Relaxed structures: RbKCd2As2

One point defect at a time was put into RbKCd2As2: Rb vacancy; K-on-Rb antisite. The perfect cell has 24 atoms. Its lattice was held, and the atoms relaxed.

RbKCd2As2 (P-3m1), relaxed in MS0 (VASP):
{"group": "P-3m1", "cell": {"a": 4.547, "c": 10.554}, "sites": [["As", "2d", "1/3", "2/3", 0.2579], ["Cd", "2d", "1/3", "2/3", 0.7397], ["K", "1b", 0, 0, 0.5], ["Rb", "1a", 0, 0, 0]]}

RbKCd2As2 (P-3m1), relaxed in LDA (SIESTA):
{"group": "P-3m1", "cell": {"a": 4.486, "c": 9.86}, "sites": [["As", "2d", "1/3", "2/3", 0.2587], ["Cd", "2d", "1/3", "2/3", 0.7363], ["K", "1b", 0, 0, 0.5], ["Rb", "1a", 0, 0, 0]]}

A neutral Rb vacancy in RbKCd2As2 (P-3m1), 24-atom cell, relaxed in r2SCAN (our DFT code):
{"group": "P-3m1", "cell": {"a": 9.095, "c": 10.387}, "sites": [["As", "2d", "1/3", "2/3", 0.2501], ["As", "6i", 0.1676, 0.3353, 0.7309], ["Cd", "2d", "1/3", "2/3", 0.737], ["Cd", "6i", 0.164, 0.3281, 0.2523], ["K", "1b", 0, 0, 0.5], ["K", "3f", 0, 0.5, 0.5], ["Rb", "3e", 0, 0.5, 0]]}

A neutral Rb vacancy in RbKCd2As2 (P-3m1), 24-atom cell, relaxed in PBEsol (our DFT code):
{"group": "P-3m1", "cell": {"a": 9.027, "c": 10.324}, "sites": [["As", "2d", "1/3", "2/3", 0.2472], ["As", "6i", 0.1676, 0.3352, 0.7303], ["Cd", "2d", "1/3", "2/3", 0.7375], ["Cd", "6i", 0.1642, 0.3284, 0.2521], ["K", "1b", 0, 0, 0.5], ["K", "3f", 0, 0.5, 0.5], ["Rb", "3e", 0, 0.5, 0]]}

A neutral Rb vacancy in RbKCd2As2 (P-3m1), 24-atom cell, relaxed in MS0 (VASP):
{"group": "P-3m1", "cell": {"a": 9.094, "c": 10.554}, "sites": [["As", "2d", "1/3", "2/3", 0.2493], ["As", "6i", 0.1676, 0.3352, 0.732], ["Cd", "2d", "1/3", "2/3", 0.7368], ["Cd", "6i", 0.1642, 0.3285, 0.2525], ["K", "1b", 0, 0, 0.5], ["K", "3f", 0, 0.5, 0.5], ["Rb", "3e", 0, 0.5, 0]]}

A neutral Rb vacancy in RbKCd2As2 (P-3m1), 24-atom cell, relaxed in LDA (SIESTA):
{"group": "P-3m1", "cell": {"a": 8.972, "c": 9.86}, "sites": [["As", "2d", "1/3", "2/3", 0.2489], ["As", "6i", 0.1675, 0.335, 0.7277], ["Cd", "2d", "1/3", "2/3", 0.7386], ["Cd", "6i", 0.1641, 0.3281, 0.2507], ["K", "1b", 0, 0, 0.5], ["K", "3f", 0, 0.5, 0.5], ["Rb", "3e", 0, 0.5, 0]]}

A neutral K-on-Rb antisite in RbKCd2As2 (P-3m1), 24-atom cell, relaxed in r2SCAN (our DFT code):
{"group": "P-3m1", "cell": {"a": 9.095, "c": 10.387}, "sites": [["As", "2d", "1/3", "2/3", 0.2618], ["As", "6i", 0.1663, 0.3327, 0.7452], ["Cd", "2d", "1/3", "2/3", 0.7413], ["Cd", "6i", 0.1665, 0.3331, 0.2585], ["K", "1a", 0, 0, 0], ["K", "1b", 0, 0, 0.5], ["K", "3f", 0, 0.5, 0.5], ["Rb", "3e", 0, 0.5, 0]]}

A neutral K-on-Rb antisite in RbKCd2As2 (P-3m1), 24-atom cell, relaxed in PBEsol (our DFT code):
{"group": "P-3m1", "cell": {"a": 9.027, "c": 10.324}, "sites": [["As", "2d", "1/3", "2/3", 0.2616], ["As", "6i", 0.1664, 0.3328, 0.7463], ["Cd", "2d", "1/3", "2/3", 0.7415], ["Cd", "6i", 0.1665, 0.3331, 0.2581], ["K", "1a", 0, 0, 0], ["K", "1b", 0, 0, 0.5], ["K", "3f", 0, 0.5, 0.5], ["Rb", "3e", 0, 0.5, 0]]}

A neutral K-on-Rb antisite in RbKCd2As2 (P-3m1), 24-atom cell, relaxed in MS0 (VASP):
{"group": "P-3m1", "cell": {"a": 9.094, "c": 10.554}, "sites": [["As", "2d", "1/3", "2/3", 0.2606], ["As", "6i", 0.1664, 0.3327, 0.7454], ["Cd", "2d", "1/3", "2/3", 0.7418], ["Cd", "6i", 0.1665, 0.333, 0.258], ["K", "1a", 0, 0, 0], ["K", "1b", 0, 0, 0.5], ["K", "3f", 0, 0.5, 0.5], ["Rb", "3e", 0, 0.5, 0]]}

A neutral K-on-Rb antisite in RbKCd2As2 (P-3m1), 24-atom cell, relaxed in LDA (SIESTA):
{"group": "P-3m1", "cell": {"a": 8.972, "c": 9.86}, "sites": [["As", "2d", "1/3", "2/3", 0.2677], ["As", "6i", 0.1663, 0.3326, 0.747], ["Cd", "2d", "1/3", "2/3", 0.7379], ["Cd", "6i", 0.1665, 0.333, 0.2606], ["K", "1a", 0, 0, 0], ["K", "1b", 0, 0, 0.5], ["K", "3f", 0, 0.5, 0.5], ["Rb", "3e", 0, 0.5, 0]]}
